Relaxed structures: ZnN6

Biaxial strain was applied to ZnN6 in the (100) plane. Positive strain is tensile. The atoms and the rest of the lattice relaxed, so that the only stress is the imposed one.

ZnN6 (P21/c), relaxed in r2SCAN+D3(BJ):
{"group": "P2_1/c", "cell": {"a": 3.442, "b": 16.082, "c": 7.318, "beta": 111.47}, "sites": [["N", "4e", 0.1578, 0.5378, 0.6733], ["N", "4e", 0.1961, 0.7409, 0.6392], ["N", "4e", 0.2937, 0.7009, 0.2324], ["N", "4e", 0.3712, 0.0962, 0.5366], ["N", "4e", 0.3901, 0.6382, 0.3318], ["N", "4e", 0.4011, 0.5678, 0.8224], ["Zn", "4e", 0.0587, 0.0847, 0.102]]}

ZnN6 (P21/c), relaxed in rVV10:
{"group": "P2_1/c", "cell": {"a": 3.484, "b": 16.237, "c": 7.386, "beta": 111.44}, "sites": [["N", "4e", 0.1523, 0.5383, 0.6737], ["N", "4e", 0.1953, 0.7402, 0.6357], ["N", "4e", 0.2923, 0.7016, 0.2296], ["N", "4e", 0.3715, 0.0979, 0.5387], ["N", "4e", 0.3876, 0.6389, 0.3297], ["N", "4e", 0.3986, 0.5688, 0.8215], ["Zn", "4e", 0.0608, 0.0852, 0.1035]]}

ZnN6 (P21/c), relaxed in r2SCAN+rVV10:
{"group": "P2_1/c", "cell": {"a": 3.435, "b": 16.044, "c": 7.281, "beta": 111.35}, "sites": [["N", "4e", 0.1594, 0.5379, 0.6741], ["N", "4e", 0.1949, 0.7401, 0.6386], ["N", "4e", 0.2946, 0.7016, 0.232], ["N", "4e", 0.3656, 0.0962, 0.5356], ["N", "4e", 0.3923, 0.6387, 0.3316], ["N", "4e", 0.4047, 0.5678, 0.8233], ["Zn", "4e", 0.057, 0.0848, 0.1024]]}

ZnN6 (P21/c), +0.5% biaxial strain in the (100) plane, relaxed in r2SCAN+D3(BJ):
{"group": "P2_1/c", "cell": {"a": 3.436, "b": 16.19, "c": 7.346, "beta": 111.77}, "sites": [["N", "4e", 0.1583, 0.5375, 0.6732], ["N", "4e", 0.1977, 0.7413, 0.6436], ["N", "4e", 0.2935, 0.7006, 0.2357], ["N", "4e", 0.3744, 0.0959, 0.5357], ["N", "4e", 0.389, 0.638, 0.3341], ["N", "4e", 0.3999, 0.5675, 0.8229], ["Zn", "4e", 0.0602, 0.0842, 0.1018]]}

ZnN6 (P21/c), +0.5% biaxial strain in the (100) plane, relaxed in rVV10:
{"group": "P2_1/c", "cell": {"a": 3.479, "b": 16.316, "c": 7.423, "beta": 111.73}, "sites": [["N", "4e", 0.1515, 0.538, 0.6733], ["N", "4e", 0.1951, 0.7406, 0.6382], ["N", "4e", 0.2908, 0.7013, 0.2314], ["N", "4e", 0.3757, 0.0976, 0.5383], ["N", "4e", 0.3855, 0.6388, 0.3309], ["N", "4e", 0.3961, 0.5685, 0.8215], ["Zn", "4e", 0.0624, 0.0849, 0.103]]}

ZnN6 (P21/c), +0.5% biaxial strain in the (100) plane, relaxed in r2SCAN+rVV10:
{"group": "P2_1/c", "cell": {"a": 3.429, "b": 16.137, "c": 7.313, "beta": 111.63}, "sites": [["N", "4e", 0.1589, 0.5375, 0.6739], ["N", "4e", 0.1958, 0.7405, 0.6419], ["N", "4e", 0.2938, 0.7013, 0.2345], ["N", "4e", 0.3689, 0.0959, 0.535], ["N", "4e", 0.3907, 0.6386, 0.3332], ["N", "4e", 0.4029, 0.5675, 0.8235], ["Zn", "4e", 0.0585, 0.0844, 0.1021]]}

ZnN6 (P21/c), +1% biaxial strain in the (100) plane, relaxed in r2SCAN+D3(BJ):
{"group": "P2_1/c", "cell": {"a": 3.432, "b": 16.271, "c": 7.383, "beta": 112.04}, "sites": [["N", "4e", 0.1577, 0.5372, 0.6729], ["N", "4e", 0.1987, 0.7419, 0.6458], ["N", "4e", 0.2931, 0.7002, 0.2373], ["N", "4e", 0.3779, 0.0955, 0.5354], ["N", "4e", 0.3879, 0.6378, 0.3353], ["N", "4e", 0.3978, 0.5672, 0.8228], ["Zn", "4e", 0.0609, 0.0838, 0.1013]]}

ZnN6 (P21/c), +1% biaxial strain in the (100) plane, relaxed in rVV10:
{"group": "P2_1/c", "cell": {"a": 3.475, "b": 16.397, "c": 7.46, "beta": 112.03}, "sites": [["N", "4e", 0.1514, 0.5377, 0.6729], ["N", "4e", 0.1958, 0.7411, 0.6405], ["N", "4e", 0.2901, 0.701, 0.2331], ["N", "4e", 0.3791, 0.0972, 0.5379], ["N", "4e", 0.3843, 0.6387, 0.3322], ["N", "4e", 0.3943, 0.5682, 0.8216], ["Zn", "4e", 0.0632, 0.0846, 0.1026]]}

ZnN6 (P21/c), +1% biaxial strain in the (100) plane, relaxed in r2SCAN+rVV10:
{"group": "P2_1/c", "cell": {"a": 3.425, "b": 16.217, "c": 7.349, "beta": 111.91}, "sites": [["N", "4e", 0.1583, 0.5373, 0.6735], ["N", "4e", 0.1969, 0.7411, 0.644], ["N", "4e", 0.2934, 0.7009, 0.2361], ["N", "4e", 0.3725, 0.0955, 0.5347], ["N", "4e", 0.3896, 0.6384, 0.3344], ["N", "4e", 0.4008, 0.5672, 0.8235], ["Zn", "4e", 0.0592, 0.0841, 0.1016]]}

ZnN6 (P21/c), +1.5% biaxial strain in the (100) plane, relaxed in r2SCAN+D3(BJ):
{"group": "P2_1/c", "cell": {"a": 3.429, "b": 16.352, "c": 7.42, "beta": 112.34}, "sites": [["N", "4e", 0.158, 0.5369, 0.6725], ["N", "4e", 0.2006, 0.7425, 0.6478], ["N", "4e", 0.2932, 0.6997, 0.2387], ["N", "4e", 0.3801, 0.095, 0.5353], ["N", "4e", 0.3873, 0.6375, 0.3361], ["N", "4e", 0.3968, 0.5668, 0.8227], ["Zn", "4e", 0.0608, 0.0835, 0.1009]]}

ZnN6 (P21/c), +1.5% biaxial strain in the (100) plane, relaxed in r2SCAN+rVV10:
{"group": "P2_1/c", "cell": {"a": 3.42, "b": 16.297, "c": 7.386, "beta": 112.18}, "sites": [["N", "4e", 0.1596, 0.5371, 0.673], ["N", "4e", 0.2016, 0.7417, 0.646], ["N", "4e", 0.2957, 0.7004, 0.2374], ["N", "4e", 0.3725, 0.0948, 0.5347], ["N", "4e", 0.3909, 0.6381, 0.3353], ["N", "4e", 0.4015, 0.5668, 0.8233], ["Zn", "4e", 0.0572, 0.0837, 0.1013]]}

ZnN6 (P21/c), +1.5% biaxial strain in the (100) plane, other dimensions held, relaxed in r2SCAN+D3(BJ):
{"group": "P2_1/c", "cell": {"a": 3.448, "b": 16.352, "c": 7.42, "beta": 111.77}, "sites": [["N", "4e", 0.1576, 0.5372, 0.6718], ["N", "4e", 0.2018, 0.7435, 0.6466], ["N", "4e", 0.2935, 0.6988, 0.2377], ["N", "4e", 0.3824, 0.0949, 0.5382], ["N", "4e", 0.3861, 0.6367, 0.3352], ["N", "4e", 0.3954, 0.5669, 0.8208], ["Zn", "4e", 0.0628, 0.0834, 0.1009]]}

ZnN6 (P21/c), +1.5% biaxial strain in the (100) plane, other dimensions held, relaxed in rVV10:
{"group": "P2_1/c", "cell": {"a": 3.491, "b": 16.478, "c": 7.497, "beta": 111.73}, "sites": [["N", "4e", 0.1523, 0.5377, 0.6717], ["N", "4e", 0.1994, 0.7427, 0.6414], ["N", "4e", 0.2909, 0.6997, 0.2334], ["N", "4e", 0.3829, 0.6376, 0.332], ["N", "4e", 0.3835, 0.0966, 0.5406], ["N", "4e", 0.3925, 0.568, 0.8195], ["Zn", "4e", 0.0649, 0.0843, 0.1022]]}

ZnN6 (P21/c), +1.5% biaxial strain in the (100) plane, other dimensions held, relaxed in r2SCAN+rVV10:
{"group": "P2_1/c", "cell": {"a": 3.441, "b": 16.297, "c": 7.386, "beta": 111.65}, "sites": [["N", "4e", 0.1588, 0.5373, 0.6724], ["N", "4e", 0.1999, 0.7427, 0.6447], ["N", "4e", 0.2936, 0.6995, 0.2363], ["N", "4e", 0.3777, 0.095, 0.5373], ["N", "4e", 0.3874, 0.6373, 0.3342], ["N", "4e", 0.3983, 0.567, 0.8215], ["Zn", "4e", 0.0615, 0.0837, 0.1013]]}
